Relaxed structures from a DFT study of F on As's site in BAs (F-43m)

They can include metastable forms and reference structures, such as a clean host or a free molecule. Learned potentials proposed many of the starting structures, and made any amorphous part.

A periodic cell (As26B27F, charge -1, net moment 1 μB), relaxed in HSE06:
54
Lattice="-7.1767 0 7.1767 0 7.1767 7.1767 -7.1767 7.1767 0" pbc="T T T"
B -4.778 2.398 2.403
B -7.166 4.799 2.404
B -9.554 7.186 2.403
B -0.099 2.523 2.521
B -4.651 7.074 2.526
As -3.581 3.597 3.589
As -5.964 6.002 3.584
As -8.349 8.387 3.582
B -7.169 2.399 4.803
B -9.557 4.796 4.799
B -4.796 4.787 4.791
B -11.955 7.182 4.802
B -7.165 7.187 4.791
B -9.567 9.558 4.79
As -5.971 3.586 6.004
As -8.361 5.994 5.989
As -3.585 5.983 5.974
As -10.771 8.381 6.005
As -5.971 8.382 5.983
As -8.37 10.767 5.973
B -4.665 2.514 7.106
B -0.01 7.16 7.149
B -9.555 2.397 7.186
B -11.956 4.797 7.185
B -7.168 4.788 7.193
B -9.567 7.185 7.193
B -4.774 7.183 7.184
B -7.171 9.578 7.183
B -9.551 11.978 7.187
F -13.522 7.977 7.889
As -8.357 3.588 8.386
As -10.767 5.996 8.385
As -5.969 5.987 8.377
As -8.367 8.383 8.377
As -3.578 8.38 8.376
As -10.751 10.778 8.379
As -5.974 10.774 8.375
As -8.366 13.163 8.378
B -9.567 4.787 9.552
B -7.17 7.183 9.579
B -9.56 9.582 9.583
B -11.948 11.969 9.582
As -8.373 5.979 10.758
As -10.76 8.379 10.763
As -5.975 8.379 10.773
As -13.151 10.766 10.76
As -8.359 10.777 10.772
As -10.753 13.171 10.772
B -9.564 7.188 11.965
B -11.951 9.578 11.968
B -14.342 11.961 11.96
As -8.382 8.376 13.142
As -13.155 13.141 13.136
As -10.755 10.774 13.164

A periodic cell (As26B27F, charge -2, net moment 2 μB), relaxed in HSE06:
54
Lattice="-7.1767 0 7.1767 0 7.1767 7.1767 -7.1767 7.1767 0" pbc="T T T"
B -4.777 2.4 2.403
B -7.165 4.808 2.41
B -9.545 7.187 2.41
B -0.073 2.496 2.506
B -4.677 7.104 2.512
As -3.581 3.596 3.594
As -5.955 6.017 3.579
As -8.336 8.4 3.576
B -7.169 2.403 4.814
B -9.554 4.8 4.803
B -4.814 4.788 4.788
B -11.951 7.182 4.813
B -7.17 7.186 4.792
B -9.567 9.538 4.788
As -5.952 3.575 6.017
As -8.358 5.996 5.998
As -3.586 5.98 5.974
As -10.782 8.4 6.017
As -5.97 8.383 5.981
As -8.373 10.766 5.972
B -4.67 2.508 7.128
B -0.015 7.153 7.139
B -9.549 2.4 7.188
B -11.955 4.803 7.186
B -7.166 4.779 7.193
B -9.576 7.188 7.192
B -4.774 7.182 7.185
B -7.172 9.579 7.185
B -9.548 11.98 7.2
F -13.52 7.97 7.858
As -8.342 3.578 8.4
As -10.777 6.011 8.398
As -5.967 5.98 8.38
As -8.373 8.385 8.38
As -3.573 8.377 8.377
As -10.761 10.769 8.365
As -5.976 10.779 8.376
As -8.359 13.17 8.376
B -9.571 4.784 9.54
B -7.168 7.185 9.579
B -9.566 9.591 9.586
B -11.94 11.962 9.585
As -13.157 10.75 10.746
As -8.377 5.975 10.755
As -10.775 8.377 10.75
As -5.974 8.379 10.78
As -8.356 10.779 10.774
As -10.752 13.173 10.772
B -9.573 7.194 11.957
B -11.947 9.583 11.968
B -14.335 11.951 11.952
As -8.384 8.373 13.14
As -13.158 13.137 13.132
As -10.755 10.774 13.168

A periodic cell (As26B27F, charge -4), relaxed in HSE06:
54
Lattice="-7.1767 0 7.1767 0 7.1767 7.1767 -7.1767 7.1767 0" pbc="T T T"
B -4.794 4.819 0.025
B -4.788 2.404 2.414
B -7.168 4.824 2.422
B -2.413 4.784 2.373
B -9.547 7.198 2.422
B -0.076 2.485 2.529
B -4.699 7.117 2.541
As -3.592 3.602 3.589
As -5.942 6.031 3.585
As -8.339 8.426 3.582
B -7.177 2.402 4.826
B -9.562 4.807 4.817
B -4.844 4.775 4.788
B -11.973 7.184 4.822
B -7.183 7.189 4.799
B -9.6 9.522 4.786
As -5.963 3.578 6.023
As -8.371 6.001 6.023
As -3.596 5.978 5.971
As -10.797 8.4 6.019
As -5.982 8.388 5.99
As -8.397 10.769 5.968
B -4.613 2.578 7.085
B -9.546 2.405 7.204
B -7.178 4.764 7.222
B -9.61 7.19 7.222
B -4.782 7.183 7.193
B -7.188 9.586 7.192
B -9.543 12.005 7.224
F -13.448 8.03 7.757
As -8.336 3.558 8.446
As -10.815 6.034 8.444
As -5.974 5.979 8.395
As -8.393 8.393 8.393
As -3.581 8.379 8.382
As -10.762 10.782 8.38
As -5.993 10.785 8.381
As -8.331 13.213 8.376
B -7.174 7.196 9.591
B -9.579 9.594 9.609
B -11.952 11.962 9.607
As -13.184 10.736 10.747
As -8.393 5.976 10.755
As -10.801 8.363 10.755
As -5.989 8.381 10.778
As -8.354 10.79 10.78
As -10.756 13.187 10.778
B -9.584 7.203 11.965
B -11.953 9.591 11.984
B -14.345 11.949 11.954
As -8.391 8.377 13.142
As -13.172 13.135 13.126
As -10.76 10.784 13.19
B -7.156 7.196 14.3

A periodic cell (As26B27F, charge -3, net moment 1 μB), relaxed in HSE06:
54
Lattice="-7.1767 0 7.1767 0 7.1767 7.1767 -7.1767 7.1767 0" pbc="T T T"
B -4.782 2.392 2.396
B -7.171 4.808 2.403
B -9.548 7.181 2.401
B -0.093 2.508 2.529
B -4.656 7.077 2.543
As -3.585 3.594 3.576
As -5.943 6.024 3.566
As -8.331 8.406 3.563
B -7.17 2.395 4.808
B -9.557 4.794 4.801
B -4.824 4.784 4.771
B -11.959 7.18 4.805
B -7.176 7.179 4.783
B -9.573 9.529 4.773
As -5.966 3.571 6.006
As -8.363 5.993 5.997
As -3.592 5.978 5.952
As -10.788 8.386 6.008
As -5.973 8.379 5.97
As -8.377 10.759 5.953
B -4.671 2.509 7.106
B -9.537 2.398 7.187
B -11.954 4.811 7.186
B -7.175 4.766 7.195
B -9.591 7.178 7.195
B -4.778 7.177 7.175
B -7.176 9.573 7.174
B -9.557 11.974 7.188
F -13.521 7.958 7.864
As -8.334 3.561 8.421
As -10.794 6.017 8.421
As -5.969 5.974 8.375
As -8.38 8.383 8.374
As -3.575 8.371 8.366
As -10.765 10.764 8.366
As -5.982 10.777 8.367
As -8.361 13.168 8.36
B -9.574 4.781 9.527
B -7.173 7.181 9.573
B -9.57 9.582 9.587
B -11.947 11.956 9.587
As -8.381 5.973 10.743
As -10.786 8.354 10.747
As -13.174 10.736 10.743
As -5.979 8.374 10.767
As -8.356 10.775 10.765
As -10.754 13.17 10.765
B -14.332 11.951 11.941
B -9.568 7.2 11.951
B -11.944 9.582 11.968
As -8.375 8.372 13.137
As -13.157 13.138 13.126
As -10.755 10.771 13.173
B -7.179 7.161 14.304

A periodic cell (As26B27F, charge +2), relaxed in DD-RSH-CAM:
54
Lattice="-7.1767 0 7.1767 0 7.1767 7.1767 -7.1767 7.1767 0" pbc="T T T"
B -2.383 4.779 2.414
B -0.222 2.618 2.606
B -4.546 6.939 2.605
As -3.586 3.575 3.573
As -6.001 5.957 3.591
As -8.383 8.336 3.593
B -2.385 2.415 4.785
B -4.747 4.778 4.785
B -0.007 4.791 4.794
B -7.153 7.185 4.795
B -2.365 7.153 4.798
B -4.783 9.553 4.795
As -6.007 3.594 5.956
As -8.366 5.972 5.959
As -3.579 5.978 5.979
As -10.746 8.329 5.957
As -5.968 8.368 5.983
As -8.357 10.755 5.979
B -4.551 2.611 6.941
B -7.16 4.799 7.18
B -2.371 4.788 7.16
B -14.326 7.183 7.196
B -9.54 7.177 7.181
B -4.772 7.173 7.176
B -2.394 9.55 7.16
B -7.164 9.562 7.177
B -4.787 11.942 7.159
F -13.497 7.978 8.036
As -8.382 3.595 8.321
As -10.745 5.957 8.321
As -5.971 5.988 8.361
As -8.35 8.364 8.362
As -3.581 8.369 8.36
As -10.741 10.772 8.395
As -5.967 10.755 8.36
As -8.366 13.146 8.368
B -2.392 7.166 9.549
B -7.169 11.944 9.549
B -4.785 4.795 9.555
B -7.166 7.171 9.567
B -9.541 9.55 9.556
B -4.778 9.558 9.559
As -5.969 8.366 10.748
As -8.358 5.978 10.754
As -10.737 8.393 10.772
As -13.118 10.773 10.769
As -8.357 10.758 10.752
As -10.754 13.154 10.751
B -4.789 7.16 11.943
B -7.172 9.548 11.943
B -9.56 11.952 11.946
As -8.36 8.371 13.148
As -10.752 10.761 13.141
As -13.146 13.147 13.144

A periodic cell (As26B27F, charge +1, net moment 1 μB), relaxed in DD-RSH-CAM:
54
Lattice="-7.1767 0 7.1767 0 7.1767 7.1767 -7.1767 7.1767 0" pbc="T T T"
B -4.778 4.781 0.009
B -4.784 2.399 2.393
B -7.167 4.781 2.395
B -2.403 4.8 2.402
B -4.792 7.185 2.392
B -0.19 2.588 2.572
As -3.588 3.591 3.582
As -5.983 5.981 3.584
As -8.373 8.351 3.588
B -2.391 2.407 4.785
B -4.778 4.8 4.772
B -0.009 4.789 4.785
B -7.164 7.176 4.792
B -2.405 7.173 4.771
B -4.78 9.562 4.791
As -6.002 3.607 5.959
As -8.377 5.987 5.967
As -3.591 5.987 5.974
As -10.759 8.352 5.973
As -5.98 8.377 5.978
As -8.366 10.764 5.979
B -4.62 2.571 6.995
B -0.175 7.012 6.993
B -7.174 4.803 7.176
B -2.393 4.79 7.163
B -9.561 7.175 7.186
B -4.784 7.182 7.175
B -7.174 9.57 7.18
B -2.405 9.571 7.176
As -8.385 3.605 8.339
As -10.762 5.983 8.366
As -5.983 5.994 8.363
As -8.371 8.376 8.366
As -3.596 8.381 8.364
As -10.765 10.768 8.39
As -5.979 10.766 8.366
As -8.371 13.162 8.392
F -12.789 7.992 8.753
B -4.794 4.799 9.559
B -7.178 7.182 9.569
B -2.402 7.191 9.559
B -9.562 9.565 9.571
As -8.37 5.986 10.758
As -10.763 8.38 10.758
As -5.981 8.379 10.752
As -13.132 10.772 10.765
As -8.375 10.772 10.753
As -10.767 13.164 10.753
B -7.176 9.572 11.947
B -4.79 7.187 11.95
B -9.57 11.967 11.955
As -8.388 8.399 13.135
As -10.767 10.774 13.144
As -13.131 13.155 13.149

A periodic cell (As26B27F), relaxed in DD-RSH-CAM:
54
Lattice="-7.1767 0 7.1767 0 7.1767 7.1767 -7.1767 7.1767 0" pbc="T T T"
B -2.397 0.012 2.384
B -4.784 2.401 2.391
B -7.17 4.795 2.393
B -4.769 7.159 2.418
B -0.153 2.551 2.514
As -3.582 3.591 3.582
As -5.97 5.972 3.593
As -8.36 8.364 3.564
B -4.792 0.013 4.781
B -4.785 4.791 4.78
B -7.167 7.18 4.779
B -9.563 9.57 4.785
As -5.997 3.602 5.964
As -8.383 5.998 5.962
As -3.587 5.983 5.974
As -10.783 8.37 5.986
As -5.981 8.379 5.971
As -8.367 10.765 5.975
B -4.689 2.528 7.04
B -0.133 7.081 7.037
B -11.959 4.796 7.183
B -7.182 4.803 7.168
B -2.39 4.788 7.176
B -9.575 7.18 7.183
B -4.785 7.183 7.172
B -7.176 9.573 7.179
As -8.379 3.601 8.342
As -10.753 5.974 8.376
As -5.985 5.99 8.359
As -8.378 8.379 8.364
As -3.592 8.383 8.359
As -10.79 10.753 8.374
As -5.98 10.774 8.364
As -8.355 13.187 8.378
F -12.749 7.945 8.797
B -9.569 4.79 9.565
B -4.793 4.793 9.559
B -7.18 7.184 9.566
B -9.577 9.569 9.569
As -13.148 10.762 10.743
As -8.382 10.779 10.742
As -10.772 13.168 10.749
As -8.369 5.982 10.758
As -10.757 8.368 10.764
As -5.986 8.384 10.754
B -7.185 9.582 11.948
B -9.573 7.181 11.955
B -11.961 9.565 11.954
B -14.349 11.963 11.962
B -9.576 11.972 11.952
As -8.381 8.395 13.14
As -10.779 10.778 13.138
As -13.149 13.177 13.159
B -9.581 9.579 14.344

A periodic cell (As26B27F, charge -1, net moment 1 μB), relaxed in DD-RSH-CAM:
54
Lattice="-7.1767 0 7.1767 0 7.1767 7.1767 -7.1767 7.1767 0" pbc="T T T"
B -4.779 2.397 2.401
B -7.167 4.802 2.402
B -9.551 7.185 2.402
B -0.094 2.52 2.517
B -4.655 7.079 2.522
As -3.583 3.595 3.589
As -5.965 6.005 3.582
As -8.347 8.387 3.58
B -7.171 2.396 4.806
B -9.556 4.796 4.8
B -4.799 4.789 4.792
B -11.958 7.181 4.805
B -7.165 7.188 4.793
B -9.565 9.555 4.792
As -5.97 3.585 6.004
As -8.361 5.993 5.99
As -3.584 5.985 5.975
As -10.773 8.381 6.005
As -5.969 8.383 5.981
As -8.368 10.768 5.974
B -4.665 2.514 7.11
B -9.553 2.396 7.187
B -11.958 4.799 7.186
B -7.167 4.787 7.194
B -9.567 7.187 7.194
B -4.775 7.183 7.185
B -7.17 9.578 7.184
B -9.553 11.976 7.191
F -13.536 7.965 7.885
As -8.355 3.587 8.386
As -10.768 5.998 8.386
As -5.969 5.987 8.378
As -8.367 8.384 8.378
As -3.576 8.379 8.375
As -10.751 10.778 8.381
As -5.975 10.776 8.374
As -8.365 13.164 8.37
B -9.568 4.787 9.551
B -7.169 7.184 9.58
B -9.557 9.583 9.585
B -11.946 11.972 9.585
As -8.373 5.979 10.757
As -10.763 8.381 10.76
As -5.974 8.379 10.774
As -13.149 10.764 10.757
As -8.354 10.778 10.774
As -10.752 13.174 10.774
B -9.567 7.191 11.961
B -11.949 9.58 11.97
B -14.338 11.958 11.957
As -8.383 8.37 13.142
As -13.161 13.14 13.137
As -10.753 10.776 13.167
B -7.186 7.16 14.323

A periodic cell (As26B27F, charge -2, net moment 2 μB), relaxed in DD-RSH-CAM:
54
Lattice="-7.1767 0 7.1767 0 7.1767 7.1767 -7.1767 7.1767 0" pbc="T T T"
B -4.778 2.399 2.404
B -7.165 4.81 2.407
B -9.544 7.187 2.408
B -0.069 2.492 2.504
B -4.681 7.108 2.508
As -3.58 3.597 3.591
As -5.954 6.017 3.577
As -8.336 8.399 3.574
B -7.167 2.4 4.817
B -9.554 4.8 4.804
B -4.814 4.789 4.789
B -11.954 7.184 4.816
B -7.168 7.187 4.792
B -9.565 9.539 4.789
As -5.952 3.575 6.02
As -8.358 5.997 5.997
As -3.584 5.982 5.972
As -10.783 8.399 6.02
As -5.969 8.384 5.982
As -8.371 10.767 5.971
B -4.674 2.505 7.134
B -0.017 7.151 7.14
B -9.548 2.398 7.189
B -11.958 4.804 7.187
B -7.165 4.78 7.196
B -9.575 7.189 7.195
B -4.772 7.183 7.186
B -7.171 9.58 7.185
B -9.549 11.98 7.2
F -13.536 7.955 7.855
As -8.341 3.575 8.401
As -10.78 6.011 8.398
As -5.966 5.982 8.38
As -8.371 8.387 8.38
As -3.573 8.378 8.377
As -10.76 10.77 8.364
As -5.976 10.779 8.377
As -8.359 13.17 8.371
B -9.568 4.787 9.538
B -7.17 7.183 9.579
B -9.564 9.591 9.586
B -11.939 11.965 9.586
As -10.777 8.378 10.748
As -13.154 10.749 10.743
As -8.375 5.977 10.755
As -5.975 8.379 10.779
As -8.351 10.78 10.776
As -10.751 13.177 10.775
B -14.331 11.949 11.949
B -9.575 7.198 11.955
B -11.947 9.583 11.97
As -8.384 8.368 13.14
As -13.163 13.137 13.132
As -10.753 10.776 13.17

A periodic cell (As26B27F, charge -4), relaxed in DD-RSH-CAM:
54
Lattice="-7.1767 0 7.1767 0 7.1767 7.1767 -7.1767 7.1767 0" pbc="T T T"
B -4.794 4.816 0.025
B -4.787 2.405 2.415
B -7.167 4.821 2.422
B -2.413 4.784 2.375
B -9.549 7.199 2.421
B -0.072 2.482 2.525
B -4.699 7.115 2.539
As -3.591 3.603 3.587
As -5.945 6.027 3.584
As -8.342 8.423 3.581
B -7.175 2.398 4.826
B -9.562 4.807 4.815
B -4.843 4.774 4.79
B -11.976 7.185 4.822
B -7.184 7.189 4.799
B -9.602 9.522 4.788
As -5.971 3.58 6.021
As -8.373 6 6.022
As -3.596 5.98 5.968
As -10.796 8.391 6.017
As -5.985 8.387 5.988
As -8.395 10.769 5.966
B -7.148 0.028 7.13
B -4.611 2.578 7.086
B -9.548 2.404 7.205
B -7.179 4.767 7.227
B -9.608 7.188 7.226
B -4.784 7.185 7.194
B -7.188 9.584 7.194
B -9.54 12.008 7.221
F -13.453 8.029 7.75
As -8.341 3.561 8.442
As -10.812 6.028 8.441
As -5.977 5.983 8.395
As -8.391 8.39 8.391
As -3.582 8.38 8.38
As -10.756 10.788 8.39
As -5.993 10.784 8.379
As -8.327 13.217 8.376
B -7.175 7.196 9.595
B -9.577 9.588 9.609
B -11.957 11.966 9.608
As -13.185 10.74 10.749
As -8.394 5.977 10.753
As -10.797 8.362 10.758
As -5.988 8.382 10.773
As -8.354 10.788 10.78
As -10.757 13.189 10.776
B -9.581 7.204 11.966
B -11.955 9.59 11.984
B -14.345 11.952 11.955
As -8.391 8.378 13.143
As -13.172 13.135 13.126
As -10.758 10.785 13.187

A periodic cell (As26B27F, charge -3, net moment 1 μB), relaxed in DD-RSH-CAM:
54
Lattice="-7.1767 0 7.1767 0 7.1767 7.1767 -7.1767 7.1767 0" pbc="T T T"
B -4.78 2.394 2.396
B -7.17 4.809 2.404
B -9.548 7.182 2.401
B -0.088 2.503 2.525
B -4.661 7.082 2.539
As -3.585 3.594 3.576
As -5.945 6.022 3.568
As -8.333 8.404 3.565
B -7.169 2.393 4.808
B -9.555 4.796 4.802
B -4.827 4.782 4.773
B -11.961 7.18 4.804
B -7.175 7.18 4.785
B -9.576 9.526 4.775
As -3.592 5.978 5.948
As -8.377 10.76 5.949
As -5.966 3.566 6.007
As -8.361 5.994 5.998
As -10.794 8.386 6.01
As -5.974 8.378 5.971
B -4.677 2.504 7.119
B -9.538 2.395 7.188
B -11.957 4.809 7.186
B -7.172 4.765 7.197
B -9.592 7.181 7.196
B -4.777 7.177 7.174
B -7.178 9.574 7.174
B -9.555 11.976 7.189
F -13.523 7.954 7.855
As -8.336 3.562 8.417
As -10.795 6.016 8.418
As -5.969 5.975 8.373
As -8.379 8.382 8.373
As -3.576 8.37 8.365
As -10.763 10.765 8.367
As -5.984 10.776 8.366
As -8.356 13.172 8.358
B -9.576 4.78 9.526
B -7.173 7.18 9.574
B -9.568 9.582 9.588
B -11.948 11.957 9.587
As -8.382 5.971 10.741
As -10.784 8.358 10.749
As -13.17 10.737 10.744
As -5.978 8.375 10.763
As -8.354 10.776 10.765
As -10.754 13.171 10.764
B -14.33 11.951 11.94
B -9.567 7.202 11.951
B -11.945 9.58 11.972
As -8.372 8.37 13.137
As -13.159 13.139 13.125
As -10.753 10.772 13.173
B -7.172 7.167 14.313

A periodic cell (As26B27F, charge -1, net moment 1 μB), relaxed in r2SCAN with forces of up to 0.15 eV/Å left:
54
Lattice="-7.1767 0 7.1767 0 7.1767 7.1767 -7.1767 7.1767 0" pbc="T T T"
B -2.394 0.01 2.39
B -7.181 4.799 2.389
B -4.772 7.152 2.409
B -0.139 2.534 2.507
As -3.586 3.591 3.581
As -5.979 5.976 3.593
As -8.364 8.389 3.564
B -4.797 4.79 4.777
B -7.182 7.183 4.776
B -9.571 9.549 4.779
As -5.99 3.588 5.975
As -8.378 5.991 5.969
As -3.593 5.984 5.975
As -10.79 8.38 5.983
As -5.987 8.378 5.969
As -8.377 10.77 5.967
B -4.712 2.5 7.056
B -0.113 7.103 7.052
B -11.968 4.796 7.174
B -7.187 4.789 7.175
B -9.581 7.181 7.174
B -4.792 7.183 7.174
B -7.183 9.577 7.172
B -9.571 11.965 7.188
As -8.376 3.59 8.371
As -10.759 5.974 8.365
As -5.987 5.984 8.364
As -8.381 8.38 8.363
As -3.591 8.378 8.364
As -10.81 10.741 8.361
As -5.986 10.773 8.366
As -8.348 13.203 8.366
F -12.789 7.893 8.76
B -9.578 4.793 9.551
B -4.797 4.782 9.565
B -7.187 7.181 9.566
B -9.583 9.576 9.562
B -4.79 9.575 9.567
As -13.179 10.761 10.745
As -8.383 10.776 10.744
As -10.774 13.163 10.748
As -8.378 5.978 10.757
As -10.774 8.382 10.756
As -5.988 8.377 10.758
B -9.588 7.187 11.94
B -4.791 7.181 11.96
B -11.972 9.579 11.952
B -7.192 9.578 11.952
B -14.34 11.967 11.956
B -9.578 11.97 11.954
As -8.382 8.38 13.147
As -10.776 10.773 13.145
As -13.167 13.18 13.16
B -9.576 9.579 14.349
